Tetragonal NbMo2 from first principles

NbMo2 was built from TaMo2 (P4/mmm) by replacing Ta by Nb.

Method
r2SCAN: meta-GGA DFT (our DFT code), gave the structure
PBEsol: plane-wave DFT (our DFT code), relaxed for itself

Computing times, on virtual CPUs of a shared AMD EPYC server
Method | k-points | One run
r2SCAN (our DFT code) | 11×11×4 | 30 s on 1 CPU
PBEsol (our DFT code) | 11×11×4 | 21 s on 1 CPU
MS2 (VASP) | 11×11×4 | not given
rMS-RPBEl (VASP) | 11×11×4 | not given
HSE06 (our DFT code) | 9×9×3 | 42 s on 2 CPUs
HISS (our DFT code) | 9×9×3 | 56 s on 2 CPUs
One run is the wall time to compute the 6-atom cell from scratch, at fixed geometry with those k-points, plus any analysis of its bands, orbitals and charges, which differs between methods.

The plasma energy is the unscreened one, from the bands' slopes on the Fermi surface, which was sampled on a fine grid of its own, and not on the k-mesh. It is not the plasmon's energy, which is shifted by transitions between bands. Among metals that have been measured, Drude fits to optical data mostly come within 10% of such values for simple and noble metals. They are up to about 40% lower for transition metals and their compounds, and lower still for strongly correlated ones. The mean over directions is a root mean square. The resistivity is only the part that phonons cause in a perfect, ordered crystal, by the Boltzmann equation with harmonic phonons and no thermal expansion. In tests, half of 74 compounds measured 1.1 to 2 times r2SCAN's value, or 1.2 to 2.1 times PBEsol's, in part from their defects. A quarter measured more, carbides often several times as much, and a few about a third less than was computed. The mean over directions is the inverse of the mean conductivity, and is near a polycrystal's value.

Properties
Method | Formation energy (eV/atom) | Volume per atom (Å³) | Resistivity from phonons at 300 K (mean over directions), in μΩ cm | Drude plasma energy (mean over directions), in eV
r2SCAN | −0.109 | 16.33 | 4.93 | 7.55
PBEsol | −0.104 | 15.97 | 4.63 | 7.73

It has no band gap in r2SCAN, and the states at the Fermi level are mainly Mo d. It has none in HSE06 or HISS either.

Stability
At 0 K, r2SCAN finds no imaginary vibration in a supercell of 192 atoms.

Structure
The crystal is tetragonal (P4/mmm). Its primitive cell in extended XYZ format, in Å:
6
Lattice="3.1936 0 0 0 3.1936 0 0 0 9.6045" pbc="T T T"
Mo 0 0 0
Mo 1.597 1.597 4.802
Mo 1.597 1.597 1.55
Mo 1.597 1.597 8.054
Nb 0 0 3.19
Nb 0 0 6.414